Relaxed structures: In2Ga5Sb7

In In2Ga5Sb7, one Sb atom in 14 (site 5 of 7) was replaced by S, Sn or Te. All runs used one cell of 28 atoms, in which the atoms and the lattice relaxed.

In2Ga5Sb7 (P1), relaxed in r2SCAN (our DFT code):
28
Lattice="-7.3203 2.2124 0.0021 -0.0031 8.8392 -0.0021 1.3371 -4.417 -13.2185" pbc="T T T"
In 1.288 0.003 -13.178
In 1.287 4.423 -13.179
Sb -1.454 0.002 -12.569
Sb -1.456 4.422 -12.57
Ga -2.033 -2.207 -11.189
Ga -2.035 2.213 -11.19
Sb -4.645 2.213 -10.712
Sb -4.647 6.633 -10.713
Ga -5.325 0.004 -9.37
Ga -5.327 4.424 -9.371
Sb -0.644 -2.208 -8.915
Sb -0.645 2.212 -8.916
Ga -1.31 0.003 -7.553
Ga -1.312 4.422 -7.555
Sb -3.954 0.003 -7.088
Sb -3.956 4.422 -7.089
Ga -4.627 2.213 -5.735
Ga -4.628 6.633 -5.736
Sb 0.061 0.001 -5.262
Sb 0.059 4.421 -5.263
Ga -0.63 2.212 -3.919
Ga -0.631 6.632 -3.92
Sb -3.238 2.211 -3.473
Sb -3.239 6.631 -3.474
In -3.971 4.422 -1.918
In -3.972 8.841 -1.919
Sb -6.75 4.422 -1.556
Sb -6.751 8.842 -1.557

In2Ga5Sb7 (P1), relaxed in PBEsol (our DFT code):
28
Lattice="-7.3014 2.2046 0.0001 -0.0056 8.8 -0.0041 1.3321 -4.3947 -13.173" pbc="T T T"
In 1.284 0.006 -13.13
In 1.281 4.406 -13.132
Sb -1.449 0.006 -12.53
Sb -1.452 4.405 -12.532
Ga -2.028 -2.193 -11.151
Ga -2.031 2.207 -11.153
Sb -4.634 2.207 -10.68
Sb -4.637 6.607 -10.682
Ga -5.316 0.008 -9.34
Ga -5.318 4.408 -9.342
Sb -0.642 -2.196 -8.886
Sb -0.645 2.204 -8.888
Ga -1.311 0.005 -7.528
Ga -1.314 4.405 -7.53
Sb -3.945 0.005 -7.066
Sb -3.948 4.405 -7.069
Ga -4.619 2.207 -5.717
Ga -4.622 6.607 -5.719
Sb 0.059 0.002 -5.247
Sb 0.056 4.402 -5.249
Ga -0.63 2.203 -3.906
Ga -0.633 6.603 -3.908
Sb -3.231 2.203 -3.463
Sb -3.234 6.603 -3.465
In -3.962 4.404 -1.908
In -3.965 8.804 -1.91
Sb -6.731 4.404 -1.554
Sb -6.733 8.804 -1.556

In2Ga5Sb7 (P1), relaxed in r2SCAN+SOC (our DFT code):
28
Lattice="-7.3268 2.2128 0.003 -0.003 8.8412 -0.002 1.3398 -4.418 -13.2325" pbc="T T T"
In 1.292 0.003 -13.191
In 1.29 4.424 -13.192
Sb -1.452 0.002 -12.583
Sb -1.454 4.423 -12.584
Ga -2.033 -2.207 -11.201
Ga -2.034 2.213 -11.202
Sb -4.647 2.214 -10.723
Sb -4.648 6.634 -10.724
Ga -5.329 0.004 -9.379
Ga -5.331 4.425 -9.38
Sb -0.643 -2.209 -8.925
Sb -0.644 2.212 -8.926
Ga -1.312 0.003 -7.561
Ga -1.313 4.423 -7.562
Sb -3.957 0.003 -7.095
Sb -3.959 4.423 -7.096
Ga -4.631 2.214 -5.74
Ga -4.633 6.634 -5.741
Sb 0.061 0.001 -5.268
Sb 0.059 4.422 -5.269
Ga -0.63 2.212 -3.922
Ga -0.632 6.633 -3.923
Sb -3.241 2.212 -3.476
Sb -3.242 6.633 -3.477
In -3.974 4.423 -1.917
In -3.976 8.844 -1.918
Sb -6.755 4.423 -1.557
Sb -6.756 8.844 -1.558

In2Ga5Sb7 (P1), relaxed in HSE06 (our DFT code):
28
Lattice="-7.3255 2.209 0.0031 -0.0005 8.8342 -0.0005 1.3379 -4.4164 -13.2369" pbc="T T T"
In 1.293 0.001 -13.197
In 1.293 4.418 -13.197
Sb -1.448 0 -12.595
Sb -1.448 4.418 -12.595
Ga -2.032 -2.208 -11.211
Ga -2.032 2.209 -11.212
Sb -4.647 2.209 -10.733
Sb -4.648 6.626 -10.733
Ga -5.328 0.001 -9.385
Ga -5.328 4.418 -9.385
Sb -0.645 -2.208 -8.931
Sb -0.646 2.209 -8.931
Ga -1.311 0 -7.562
Ga -1.312 4.418 -7.563
Sb -3.959 0.001 -7.097
Sb -3.96 4.418 -7.097
Ga -4.631 2.209 -5.738
Ga -4.631 6.626 -5.738
Sb 0.058 0 -5.266
Sb 0.058 4.418 -5.266
Ga -0.631 2.209 -3.916
Ga -0.631 6.626 -3.916
Sb -3.243 2.209 -3.47
Sb -3.244 6.626 -3.47
In -3.974 4.418 -1.917
In -3.974 8.835 -1.918
Sb -6.75 4.418 -1.551
Sb -6.75 8.835 -1.551

S substituting for Sb (site 5 of 7) in In2Ga5Sb7 (P1), 1 in 14, relaxed in r2SCAN (our DFT code):
28
Lattice="-7.2916 2.211 -0.0068 0.0015 8.8489 -0.0143 1.3192 -4.4029 -13.1223" pbc="T T T"
In 1.268 -0.005 -13.049
In 1.292 4.477 -13.036
Sb -1.489 0.007 -12.544
Sb -1.458 4.451 -12.478
Ga -2.03 -2.177 -11.107
Ga -2.038 2.217 -11.148
Sb -4.626 2.21 -10.588
Sb -4.631 6.673 -10.551
Ga -5.338 4.421 -9.293
Ga -5.28 0.044 -9.165
Sb -0.698 2.207 -8.852
Sb -0.675 -2.181 -8.8
Ga -1.431 0.023 -7.468
Ga -1.32 4.433 -7.509
S -3.956 0.027 -7.058
Sb -3.942 4.43 -7.056
Ga -4.603 2.143 -5.825
Ga -4.573 6.732 -5.81
Sb 0.094 4.464 -5.252
Sb 0.055 -0.03 -5.237
Ga -0.575 2.223 -3.928
Ga -0.608 6.638 -3.859
Sb -3.211 2.161 -3.555
Sb -3.222 6.679 -3.518
In -3.96 4.411 -2.034
In -3.943 8.861 -1.921
Sb -6.717 4.419 -1.557
Sb -6.71 8.85 -1.496

S substituting for Sb (site 5 of 7) in In2Ga5Sb7 (P1), 1 in 14, relaxed in PBEsol (our DFT code):
28
Lattice="-7.2611 2.2044 -0.0099 -0.0004 8.8165 -0.0152 1.3093 -4.3856 -13.0473" pbc="T T T"
In 1.259 -0.007 -12.97
In 1.285 4.465 -12.957
Sb -1.49 0.008 -12.487
Sb -1.454 4.438 -12.406
Ga -2.032 2.208 -11.093
Ga -2.026 -2.164 -11.048
Sb -4.61 2.203 -10.528
Sb -4.619 6.652 -10.488
Ga -5.325 4.405 -9.243
Ga -5.264 0.048 -9.109
Sb -0.703 2.195 -8.802
Sb -0.678 -2.168 -8.749
Ga -1.32 4.418 -7.474
Ga -1.445 0.024 -7.423
S -3.943 0.026 -7.015
Sb -3.93 4.417 -7.014
Ga -4.59 2.129 -5.8
Ga -4.556 6.72 -5.784
Sb 0.05 -0.033 -5.207
Sb 0.092 4.453 -5.226
Ga -0.564 2.218 -3.912
Ga -0.604 6.614 -3.83
Sb -3.194 2.149 -3.543
Sb -3.21 6.659 -3.499
In -3.946 4.392 -2.038
In -3.923 8.832 -1.909
Sb -6.688 4.404 -1.549
Sb -6.677 8.819 -1.48

S substituting for Sb (site 5 of 7) in In2Ga5Sb7 (P1), 1 in 14, relaxed in BEEF-vdW (VASP):
28
Lattice="-7.4444 2.2586 -0.0032 -0.0016 9.0294 -0.0157 1.3555 -4.4916 -13.3871" pbc="T T T"
In 1.301 -0.008 -13.314
In 1.323 4.567 -13.307
Sb -1.509 0.012 -12.8
Sb -1.478 4.548 -12.73
Ga -2.075 2.269 -11.38
Ga -2.059 -2.215 -11.328
Sb -4.713 2.261 -10.804
Sb -4.718 6.81 -10.773
Ga -5.443 4.518 -9.484
Ga -5.376 0.045 -9.351
Sb -0.678 -2.232 -8.975
Sb -0.705 2.257 -9.039
Ga -1.351 4.519 -7.666
Ga -1.445 0.025 -7.626
S -4.034 0.031 -7.201
Sb -4.023 4.527 -7.2
Ga -4.701 2.191 -5.925
Ga -4.678 6.881 -5.912
Sb 0.084 4.558 -5.361
Sb 0.05 -0.036 -5.334
Ga -0.583 2.271 -4.009
Ga -0.631 6.768 -3.933
Sb -3.272 2.202 -3.613
Sb -3.293 6.819 -3.574
In -4.047 4.499 -2.074
In -4.03 9.043 -1.952
Sb -6.856 4.51 -1.583
Sb -6.85 9.028 -1.521

S substituting for Sb (site 5 of 7) in In2Ga5Sb7 (P1), 1 in 14, relaxed in r2SCAN+SOC (our DFT code):
28
Lattice="-7.2914 2.2109 -0.0067 0.0017 8.8491 -0.0141 1.3192 -4.4032 -13.121" pbc="T T T"
In 1.269 -0.005 -13.048
In 1.292 4.477 -13.035
Sb -1.487 0.008 -12.543
Sb -1.457 4.45 -12.478
Ga -2.029 -2.178 -11.108
Ga -2.037 2.217 -11.147
Sb -4.626 2.209 -10.587
Sb -4.631 6.673 -10.551
Ga -5.337 4.421 -9.293
Ga -5.28 0.043 -9.163
Sb -0.698 2.207 -8.851
Sb -0.675 -2.182 -8.799
Ga -1.43 0.023 -7.467
Ga -1.32 4.433 -7.508
S -3.956 0.027 -7.057
Sb -3.942 4.43 -7.055
Ga -4.603 2.143 -5.824
Ga -4.572 6.733 -5.81
Sb 0.094 4.464 -5.251
Sb 0.055 -0.03 -5.235
Ga -0.576 2.223 -3.926
Ga -0.609 6.638 -3.858
Sb -3.213 2.162 -3.554
Sb -3.222 6.679 -3.517
In -3.959 4.411 -2.032
In -3.942 8.861 -1.921
Sb -6.716 4.419 -1.556
Sb -6.709 8.85 -1.495

S substituting for Sb (site 5 of 7) in In2Ga5Sb7 (P1), 1 in 14, relaxed in HSE06 (our DFT code):
28
Lattice="-7.2978 2.2193 0.0042 -0.0095 8.8457 0.0106 1.334 -4.4399 -13.1591" pbc="T T T"
In 1.281 -0.045 -13.077
In 1.298 4.428 -13.057
Sb -1.472 -0.015 -12.562
Sb -1.448 4.419 -12.499
Ga -2.032 2.189 -11.158
Ga -2.008 -2.211 -11.14
Sb -4.626 2.186 -10.604
Sb -4.628 6.645 -10.568
Ga -5.338 4.398 -9.299
Ga -5.265 0.006 -9.185
Sb -0.695 2.187 -8.858
Sb -0.657 -2.209 -8.828
Ga -1.422 -0.013 -7.487
Ga -1.323 4.407 -7.502
S -3.943 0 -7.078
Sb -3.95 4.419 -7.053
Ga -4.611 2.125 -5.822
Ga -4.576 6.711 -5.794
Sb 0.042 -0.031 -5.244
Sb 0.089 4.455 -5.243
Ga -0.589 2.215 -3.918
Ga -0.621 6.627 -3.843
Sb -3.229 2.175 -3.537
Sb -3.237 6.674 -3.489
In -3.97 4.409 -2.004
In -3.955 8.859 -1.899
Sb -6.725 4.428 -1.536
Sb -6.72 8.855 -1.471

Sn substituting for Sb (site 5 of 7) in In2Ga5Sb7 (P1), 1 in 14, relaxed in r2SCAN (our DFT code):
28
Lattice="-7.3323 2.1934 0.0208 -0.0019 8.7673 -0.0022 1.3724 -4.3807 -13.2985" pbc="T T T"
In 1.325 4.373 -13.261
In 1.326 0.02 -13.249
Sb -1.415 0.005 -12.613
Sb -1.419 4.382 -12.642
Ga -2.007 -2.198 -11.233
Ga -2.009 2.201 -11.224
Sb -4.628 2.188 -10.765
Sb -4.623 6.582 -10.782
Ga -5.288 -0.008 -9.379
Ga -5.297 4.394 -9.412
Sb -0.598 -2.186 -8.974
Sb -0.6 2.187 -8.959
Ga -1.33 -0.004 -7.591
Ga -1.298 4.39 -7.603
Sn -3.926 0.004 -7.136
Sb -3.943 4.385 -7.109
Ga -4.622 2.159 -5.755
Ga -4.633 6.615 -5.768
Sb 0.084 0.016 -5.313
Sb 0.072 4.371 -5.302
Ga -0.632 6.584 -3.971
Ga -0.643 2.188 -3.936
Sb -3.249 2.214 -3.484
Sb -3.242 6.561 -3.504
In -3.981 4.395 -1.869
In -3.974 8.765 -1.912
Sb -6.765 4.39 -1.555
Sb -6.759 8.767 -1.588

Sn substituting for Sb (site 5 of 7) in In2Ga5Sb7 (P1), 1 in 14, relaxed in PBEsol (our DFT code):
28
Lattice="-7.2956 2.1858 0.021 -0.0044 8.7286 -0.0074 1.3696 -4.3539 -13.2395" pbc="T T T"
In 1.325 0.03 -13.194
In 1.325 4.36 -13.208
Sb -1.402 0.012 -12.556
Sb -1.407 4.368 -12.593
Ga -1.99 -2.183 -11.184
Ga -1.994 2.201 -11.177
Sb -4.604 2.184 -10.722
Sb -4.599 6.56 -10.74
Ga -5.268 4.381 -9.374
Ga -5.258 0 -9.341
Sb -0.591 -2.173 -8.932
Sb -0.595 2.181 -8.92
Ga -1.322 0 -7.562
Ga -1.295 4.376 -7.573
Sn -3.905 0.009 -7.102
Sb -3.924 4.371 -7.076
Ga -4.599 2.155 -5.734
Ga -4.611 6.592 -5.748
Sb 0.082 0.022 -5.293
Sb 0.07 4.353 -5.282
Ga -0.631 6.559 -3.963
Ga -0.644 2.183 -3.921
Sb -3.239 2.21 -3.465
Sb -3.23 6.531 -3.49
In -3.961 4.38 -1.854
In -3.953 8.727 -1.908
Sb -6.725 8.73 -1.588
Sb -6.732 4.373 -1.549

Sn substituting for Sb (site 5 of 7) in In2Ga5Sb7 (P1), 1 in 14, relaxed in BEEF-vdW (VASP):
28
Lattice="-7.4845 2.2411 0.0259 -0.001 8.9611 -0.002 1.4089 -4.4778 -13.5852" pbc="T T T"
In 1.359 0.021 -13.541
In 1.363 4.467 -13.549
Sb -1.434 0.012 -12.883
Sb -1.436 4.481 -12.917
Ga -2.038 -2.243 -11.484
Ga -2.042 2.258 -11.467
Sb -4.717 2.236 -10.998
Sb -4.71 6.726 -11.012
Ga -5.389 -0.008 -9.586
Ga -5.399 4.487 -9.615
Sb -0.605 -2.241 -9.168
Sb -0.606 2.232 -9.151
Ga -1.347 -0.011 -7.762
Ga -1.322 4.48 -7.765
Sn -4.001 0.006 -7.284
Sb -4.022 4.482 -7.257
Ga -4.715 2.211 -5.87
Ga -4.73 6.761 -5.886
Sb 0.085 0.016 -5.426
Sb 0.072 4.465 -5.41
Ga -0.642 6.73 -4.053
Ga -0.656 2.232 -4.016
Sb -3.308 6.704 -3.572
Sb -3.317 2.265 -3.547
In -4.055 8.956 -1.953
In -4.066 4.494 -1.902
Sb -6.905 4.485 -1.576
Sb -6.895 8.96 -1.612

Sn substituting for Sb (site 5 of 7) in In2Ga5Sb7 (P1), 1 in 14, relaxed in r2SCAN+SOC (our DFT code):
28
Lattice="-7.3261 2.1921 0.0178 0.0023 8.776 -0.0077 1.3664 -4.3762 -13.2894" pbc="T T T"
In 1.323 4.387 -13.257
In 1.321 0.028 -13.244
Sb -1.418 0.01 -12.608
Sb -1.42 4.392 -12.64
Ga -2.01 -2.194 -11.227
Ga -2.009 2.21 -11.222
Sb -4.628 2.194 -10.763
Sb -4.622 6.593 -10.78
Ga -5.285 -0.001 -9.375
Ga -5.293 4.402 -9.411
Sb -0.603 -2.184 -8.967
Sb -0.603 2.193 -8.956
Ga -1.332 0.002 -7.587
Ga -1.297 4.4 -7.602
Sn -3.928 0.005 -7.13
Sb -3.942 4.392 -7.106
Ga -4.615 2.164 -5.761
Ga -4.623 6.626 -5.774
Sb 0.082 0.019 -5.311
Sb 0.074 4.379 -5.301
Ga -0.627 6.594 -3.973
Ga -0.641 2.195 -3.937
Sb -3.248 2.214 -3.484
Sb -3.237 6.567 -3.505
In -3.974 4.398 -1.874
In -3.966 8.773 -1.92
Sb -6.757 4.39 -1.557
Sb -6.75 8.772 -1.591

Sn substituting for Sb (site 5 of 7) in In2Ga5Sb7 (P1), 1 in 14, relaxed in HSE06 (our DFT code):
28
Lattice="-7.3379 2.1985 0.018 0.0008 8.7967 0.0115 1.361 -4.4158 -13.2846" pbc="T T T"
In 1.316 -0.005 -13.231
In 1.316 4.367 -13.238
Sb -1.423 -0.008 -12.605
Sb -1.426 4.383 -12.627
Ga -2.022 -2.222 -11.233
Ga -2.02 2.192 -11.216
Sb -4.643 2.181 -10.753
Sb -4.641 6.588 -10.765
Ga -5.304 -0.027 -9.376
Ga -5.309 4.389 -9.398
Sb -0.615 -2.204 -8.968
Sb -0.614 2.184 -8.944
Ga -1.332 -0.021 -7.579
Ga -1.306 4.39 -7.585
Sn -3.94 -0.007 -7.124
Sb -3.955 4.387 -7.091
Ga -4.623 2.151 -5.75
Ga -4.636 6.615 -5.758
Sb 0.079 0.008 -5.296
Sb 0.067 4.379 -5.282
Ga -0.644 2.184 -3.92
Ga -0.633 6.593 -3.946
Sb -3.255 2.219 -3.468
Sb -3.248 6.581 -3.482
In -3.982 4.403 -1.869
In -3.976 8.788 -1.906
Sb -6.756 8.794 -1.561
Sb -6.761 4.405 -1.539

Te substituting for Sb (site 5 of 7) in In2Ga5Sb7 (P1), 1 in 14, relaxed in r2SCAN (our DFT code):
28
Lattice="-7.3689 2.226 0.0089 0.001 8.9075 -0.0093 1.3596 -4.4396 -13.2382" pbc="T T T"
In 1.3 0.009 -13.198
In 1.305 4.477 -13.202
Sb -1.453 0.01 -12.602
Sb -1.447 4.465 -12.592
Ga -2.034 -2.209 -11.224
Ga -2.034 2.234 -11.233
Sb -4.649 2.249 -10.726
Sb -4.649 6.679 -10.727
Ga -5.391 0.015 -9.46
Ga -5.36 4.463 -9.393
Sb -0.653 -2.233 -8.925
Sb -0.639 2.251 -8.95
Ga -1.209 0.02 -7.586
Ga -1.297 4.455 -7.561
Te -3.963 0.007 -7.092
Sb -3.954 4.458 -7.126
Ga -4.675 2.314 -5.706
Ga -4.671 6.609 -5.708
Sb 0.062 4.461 -5.263
Sb 0.058 -0.003 -5.238
Ga -0.631 2.239 -3.917
Ga -0.626 6.676 -3.907
Sb -3.252 2.218 -3.469
Sb -3.246 6.693 -3.471
In -4.008 4.457 -1.939
In -4.01 8.911 -1.919
Sb -6.791 4.454 -1.545
Sb -6.791 8.906 -1.533

Te substituting for Sb (site 5 of 7) in In2Ga5Sb7 (P1), 1 in 14, relaxed in PBEsol (our DFT code):
28
Lattice="-7.329 2.2182 0.0042 0.0022 8.8801 -0.0174 1.3471 -4.4137 -13.1655" pbc="T T T"
In 1.291 0.022 -13.128
In 1.3 4.479 -13.136
Sb -1.451 0.019 -12.542
Sb -1.44 4.462 -12.531
Ga -2.026 -2.191 -11.168
Ga -2.025 2.238 -11.184
Sb -4.629 2.25 -10.675
Sb -4.629 6.667 -10.676
Ga -5.368 0.027 -9.412
Ga -5.339 4.458 -9.354
Sb -0.658 -2.219 -8.874
Sb -0.644 2.25 -8.906
Ga -1.213 0.029 -7.545
Ga -1.292 4.449 -7.528
Te -3.947 0.011 -7.056
Sb -3.935 4.449 -7.098
Ga -4.652 2.31 -5.687
Ga -4.643 6.598 -5.692
Sb 0.054 -0.001 -5.207
Sb 0.06 4.451 -5.238
Ga -0.625 2.237 -3.9
Ga -0.619 6.659 -3.891
Sb -3.237 2.209 -3.455
Sb -3.229 6.675 -3.457
In -3.984 4.445 -1.94
In -3.983 8.886 -1.915
Sb -6.752 4.439 -1.541
Sb -6.751 8.878 -1.529

Te substituting for Sb (site 5 of 7) in In2Ga5Sb7 (P1), 1 in 14, relaxed in BEEF-vdW (VASP):
28
Lattice="-7.5183 2.2739 0.0082 -0.0024 9.0879 -0.0107 1.3877 -4.5282 -13.5032" pbc="T T T"
In 1.327 0.015 -13.466
In 1.328 4.575 -13.471
Sb -1.479 0.017 -12.86
Sb -1.476 4.565 -12.85
Ga -2.073 -2.245 -11.452
Ga -2.075 2.289 -11.466
Sb -4.743 2.296 -10.948
Sb -4.745 6.816 -10.949
Ga -5.505 0.016 -9.655
Ga -5.469 4.554 -9.59
Sb -0.67 -2.278 -9.102
Sb -0.652 2.304 -9.136
Ga -1.226 0.029 -7.743
Ga -1.326 4.545 -7.712
Sb -4.037 4.545 -7.275
Te -4.044 0.005 -7.236
Ga -4.771 2.358 -5.814
Ga -4.769 6.737 -5.815
Sb 0.055 4.548 -5.365
Sb 0.055 -0.007 -5.339
Ga -0.645 2.28 -3.992
Ga -0.644 6.807 -3.982
Sb -3.318 2.262 -3.531
Sb -3.316 6.83 -3.531
In -4.091 4.549 -1.978
In -4.096 9.094 -1.956
Sb -6.927 4.55 -1.574
Sb -6.93 9.093 -1.562

Te substituting for Sb (site 5 of 7) in In2Ga5Sb7 (P1), 1 in 14, relaxed in r2SCAN+SOC (our DFT code):
28
Lattice="-7.3636 2.2255 0.0076 0.0033 8.9127 -0.0137 1.3572 -4.4354 -13.2364" pbc="T T T"
In 1.3 0.017 -13.199
In 1.307 4.488 -13.206
Sb -1.452 0.015 -12.602
Sb -1.444 4.473 -12.596
Ga -2.032 -2.206 -11.224
Ga -2.031 2.242 -11.236
Sb -4.646 2.254 -10.729
Sb -4.645 6.687 -10.731
Ga -5.388 0.02 -9.463
Ga -5.356 4.47 -9.397
Sb -0.639 2.256 -8.951
Sb -0.654 -2.231 -8.923
Ga -1.207 0.025 -7.586
Ga -1.294 4.461 -7.563
Te -3.962 0.008 -7.092
Sb -3.951 4.462 -7.129
Ga -4.672 2.319 -5.709
Ga -4.666 6.615 -5.713
Sb 0.061 4.464 -5.263
Sb 0.057 -0.001 -5.236
Ga -0.631 2.242 -3.917
Ga -0.624 6.682 -3.911
Sb -3.253 2.219 -3.469
Sb -3.244 6.696 -3.473
In -4.003 4.461 -1.94
In -4.004 8.917 -1.923
Sb -6.786 4.455 -1.546
Sb -6.785 8.909 -1.537

Te substituting for Sb (site 5 of 7) in In2Ga5Sb7 (P1), 1 in 14, relaxed in HSE06 (our DFT code):
28
Lattice="-7.3567 2.2415 0.0132 -0.0095 8.9342 0.0139 1.3595 -4.489 -13.2491" pbc="T T T"
In 1.302 -0.032 -13.199
In 1.304 4.448 -13.192
Sb -1.447 -0.014 -12.605
Sb -1.444 4.452 -12.591
Ga -2.019 -2.248 -11.243
Ga -2.026 2.215 -11.235
Sb -4.645 2.237 -10.723
Sb -4.647 6.678 -10.712
Ga -5.375 -0.009 -9.464
Ga -5.355 4.453 -9.387
Sb -0.651 -2.262 -8.933
Sb -0.647 2.24 -8.941
Ga -1.213 -0.006 -7.592
Ga -1.3 4.446 -7.553
Te -3.97 -0.002 -7.081
Sb -3.959 4.462 -7.113
Ga -4.673 2.31 -5.702
Ga -4.669 6.613 -5.693
Sb 0.046 -0.008 -5.235
Sb 0.05 4.467 -5.247
Ga -0.635 2.236 -3.907
Ga -0.63 6.686 -3.887
Sb -3.259 2.226 -3.453
Sb -3.255 6.709 -3.447
In -4.004 4.466 -1.923
In -4.01 8.931 -1.898
Sb -6.784 4.475 -1.527
Sb -6.788 8.94 -1.505
